Relaxed structures: BiCrO3

One point defect at a time was put into BiCrO3: O vacancy (2-fold site); O vacancy (6-fold site); Bi vacancy. The perfect cell has 30 atoms. Its lattice was held, and the atoms relaxed.

A neutral O vacancy (2-fold site) in BiCrO3 (R32), 30-atom cell, spin-polarized, relaxed in PBE (VASP):
{"group": "C2", "cell": {"a": 9.793, "b": 5.654, "c": 14.302, "beta": 90.0}, "sites": [["Bi", "4c", 0.025, 0.6526, 0.6079], ["Bi", "4c", 0.148, 0.165, 0.2723], ["Bi", "4c", 0.1679, 0.1697, 0.0554], ["Cr", "4c", 0.003, 0.6705, 0.8997], ["Cr", "4c", 0.1771, 0.1652, 0.7683], ["Cr", "4c", 0.1921, 0.1596, 0.571], ["O", "2a", 0, 0.9228, 0], ["O", "4c", 0.0155, 0.3414, 0.8337], ["O", "4c", 0.0487, 0.052, 0.6617], ["O", "4c", 0.1284, 0.5416, 0.001], ["O", "4c", 0.1612, 0.8207, 0.1646], ["O", "4c", 0.1645, 0.8442, 0.8356], ["O", "4c", 0.1761, 0.8427, 0.5061], ["O", "4c", 0.1886, 0.4193, 0.665], ["O", "4c", 0.1932, 0.5324, 0.3293]]}

A neutral O vacancy (6-fold site) in BiCrO3 (R32), 30-atom cell, spin-polarized, relaxed in PBE (VASP):
{"group": "C2", "cell": {"a": 9.793, "b": 5.654, "c": 14.302, "beta": 90.0}, "sites": [["Bi", "4c", 0.0092, 0.9869, 0.1056], ["Bi", "4c", 0.1523, 0.4894, 0.7799], ["Bi", "4c", 0.1588, 0.5208, 0.5536], ["Cr", "4c", 0.0033, 0.0251, 0.3966], ["Cr", "4c", 0.1714, 0.4893, 0.0686], ["Cr", "4c", 0.1761, 0.4959, 0.2707], ["O", "2a", 0, 0.612, 0], ["O", "4c", 0.0014, 0.6315, 0.3334], ["O", "4c", 0.0551, 0.3311, 0.1763], ["O", "4c", 0.1278, 0.9161, 0.5023], ["O", "4c", 0.1552, 0.746, 0.1729], ["O", "4c", 0.1675, 0.1903, 0.6655], ["O", "4c", 0.1882, 0.1757, 0.0018], ["O", "4c", 0.1887, 0.1754, 0.3437], ["O", "4c", 0.1892, 0.8932, 0.8264]]}

A neutral Bi vacancy in BiCrO3 (R32), 30-atom cell, spin-polarized, relaxed in PBE (VASP):
29
Lattice="-2.8269 4.8964 0 2.8269 4.8964 0 0 0 -14.3017" pbc="T T T"
O 0.615 4.984 -14.22
O -1.645 6.768 -14.22
O 1.03 7.834 -14.22
Cr 0 3.264 -13.12
Bi 0 6.529 -12.41
O -0.661 2.032 -11.811
O 1.398 3.308 -11.811
O -0.737 4.453 -11.811
Cr 0 3.264 -10.425
O 0.586 1.662 -9.371
O -1.681 3.558 -9.371
O 1.095 4.573 -9.371
Cr 0 0 -8.546
Bi 0 6.529 -8.414
O -1.384 5.118 -7.111
O 1.914 6.036 -7.111
O -0.53 8.432 -7.111
Bi 0 3.264 -6.47
Cr 0 0 -5.718
O 0.909 1.731 -4.777
O -1.783 3.244 -4.777
O 0.874 4.818 -4.777
Cr 0 6.529 -3.848
Bi 0 3.264 -3.172
O -0.93 5.374 -2.399
O 1.465 6.3 -2.399
O -0.535 7.912 -2.399
Cr 0 6.529 -1.116
Bi 0 0 -0.944
